Relaxed structures: KBH4

A uniaxial stress strained KBH4 along [110]. Positive strain is tensile. Indices refer to the conventional cell of the ordered crystal (F-43m). The atoms and the rest of the lattice relaxed, so that the only stress is the imposed one.

KBH4 (F-43m), relaxed in PBE (VASP):
{"group": "F-43m", "cell": {"a": 6.708}, "sites": [["B", "4b", 0, 0, 0.5], ["H", "16e", 0.1059, 0.1059, 0.3941], ["K", "4a", 0, 0, 0]]}

KBH4 (F-43m), relaxed in WC (GPAW):
{"group": "F-43m", "cell": {"a": 6.538}, "sites": [["B", "4b", 0, 0, 0.5], ["H", "16e", 0.1086, 0.1086, 0.3914], ["K", "4a", 0, 0, 0]]}

KBH4 (F-43m), -2% uniaxial strain along [110], relaxed in PBE (VASP):
{"group": "Imm2", "cell": {"a": 4.648, "b": 4.783, "c": 6.723}, "sites": [["B", "2a", 0, 0, 0.5002], ["H", "4c", 0.216, 0, 0.6056], ["H", "4d", 0, 0.2096, 0.3942], ["K", "2a", 0, 0, 0.0003]]}

KBH4 (F-43m), -2% uniaxial strain along [110], relaxed in WC (GPAW):
{"group": "Imm2", "cell": {"a": 4.531, "b": 4.666, "c": 6.547}, "sites": [["B", "2a", 0, 0, 0.5001], ["H", "4c", 0.2217, 0, 0.6084], ["H", "4d", 0, 0.2149, 0.3913], ["K", "2a", 0, 0, 0.0006]]}

KBH4 (F-43m), -2% uniaxial strain along [110], relaxed in r2SCAN (VASP):
{"group": "Imm2", "cell": {"a": 4.583, "b": 4.72, "c": 6.622}, "sites": [["B", "2a", 0, 0, 0.5001], ["H", "4c", 0.2179, 0, 0.6066], ["H", "4d", 0, 0.2114, 0.3931], ["K", "2a", 0, 0, 0.0005]]}

KBH4 (F-43m), -1% uniaxial strain along [110], relaxed in PBE (VASP):
{"group": "Imm2", "cell": {"a": 4.696, "b": 4.762, "c": 6.716}, "sites": [["B", "2a", 0, 0, 0.5001], ["H", "4c", 0.2138, 0, 0.6057], ["H", "4d", 0, 0.2107, 0.3942], ["K", "2a", 0, 0, 0.0001]]}

KBH4 (F-43m), -1% uniaxial strain along [110], relaxed in WC (GPAW):
{"group": "Imm2", "cell": {"a": 4.577, "b": 4.644, "c": 6.543}, "sites": [["B", "2a", 0, 0, 0.5001], ["H", "4c", 0.2194, 0, 0.6085], ["H", "4d", 0, 0.2161, 0.3913], ["K", "2a", 0, 0, 0.0002]]}

KBH4 (F-43m), -1% uniaxial strain along [110], relaxed in r2SCAN (VASP):
{"group": "Imm2", "cell": {"a": 4.63, "b": 4.698, "c": 6.619}, "sites": [["B", "2a", 0, 0, 0.5001], ["H", "4c", 0.2158, 0, 0.6067], ["H", "4d", 0, 0.2125, 0.3932], ["K", "2a", 0, 0, 0.0002]]}

KBH4 (F-43m), +1% uniaxial strain along [110], relaxed in PBE (VASP):
{"group": "Imm2", "cell": {"a": 4.725, "b": 4.791, "c": 6.699}, "sites": [["B", "2a", 0, 0, 0.5001], ["H", "4c", 0.2127, 0, 0.6059], ["H", "4d", 0, 0.2096, 0.394], ["K", "2a", 0, 0, 0.0001]]}

KBH4 (F-43m), +1% uniaxial strain along [110], relaxed in WC (GPAW):
{"group": "Imm2", "cell": {"a": 4.603, "b": 4.67, "c": 6.533}, "sites": [["B", "2a", 0, 0, 0.5001], ["H", "4c", 0.2184, 0, 0.6086], ["H", "4d", 0, 0.2151, 0.3913], ["K", "2a", 0, 0, 0.0002]]}

KBH4 (F-43m), +1% uniaxial strain along [110], relaxed in r2SCAN (VASP):
{"group": "Imm2", "cell": {"a": 4.657, "b": 4.723, "c": 6.608}, "sites": [["B", "2a", 0, 0, 0.4999], ["H", "4c", 0.2147, 0, 0.3932], ["H", "4d", 0, 0.2115, 0.6069], ["K", "2a", 0, 0, 0.9998]]}

KBH4 (F-43m), +2% uniaxial strain along [110], relaxed in PBE (VASP):
{"group": "Imm2", "cell": {"a": 4.708, "b": 4.838, "c": 6.69}, "sites": [["B", "2a", 0, 0, 0.5002], ["H", "4c", 0.2136, 0, 0.606], ["H", "4d", 0, 0.2076, 0.3939], ["K", "2a", 0, 0, 0.0002]]}

KBH4 (F-43m), +2% uniaxial strain along [110], relaxed in WC (GPAW):
{"group": "Imm2", "cell": {"a": 4.585, "b": 4.716, "c": 6.526}, "sites": [["B", "2a", 0, 0, 0.5002], ["H", "4c", 0.2194, 0, 0.6086], ["H", "4d", 0, 0.213, 0.3911], ["K", "2a", 0, 0, 0.0003]]}

KBH4 (F-43m), +2% uniaxial strain along [110], relaxed in r2SCAN (VASP):
{"group": "Imm2", "cell": {"a": 4.637, "b": 4.77, "c": 6.601}, "sites": [["B", "2a", 0, 0, 0.5001], ["H", "4c", 0.2158, 0, 0.6068], ["H", "4d", 0, 0.2095, 0.3929], ["K", "2a", 0, 0, 0.0003]]}

KBH4 (F-43m), +2% uniaxial strain along [110], other dimensions held, relaxed in PBE (VASP):
{"group": "Imm2", "cell": {"a": 4.743, "b": 4.838, "c": 6.708}, "sites": [["B", "2a", 0, 0, 0.5001], ["H", "4c", 0.2121, 0, 0.6057], ["H", "4d", 0, 0.2077, 0.3942], ["K", "2a", 0, 0, 0.0001]]}

KBH4 (F-43m), +2% uniaxial strain along [110], other dimensions held, relaxed in WC (GPAW):
{"group": "Imm2", "cell": {"a": 4.623, "b": 4.716, "c": 6.538}, "sites": [["B", "2a", 0, 0, 0.5001], ["H", "4c", 0.2176, 0, 0.6085], ["H", "4d", 0, 0.2131, 0.3914], ["K", "2a", 0, 0, 0.0002]]}

KBH4 (F-43m), +2% uniaxial strain along [110], other dimensions held, relaxed in r2SCAN (VASP):
{"group": "Imm2", "cell": {"a": 4.676, "b": 4.77, "c": 6.614}, "sites": [["B", "2a", 0, 0, 0.5001], ["H", "4c", 0.214, 0, 0.6067], ["H", "4d", 0, 0.2096, 0.3932], ["K", "2a", 0, 0, 0.0002]]}
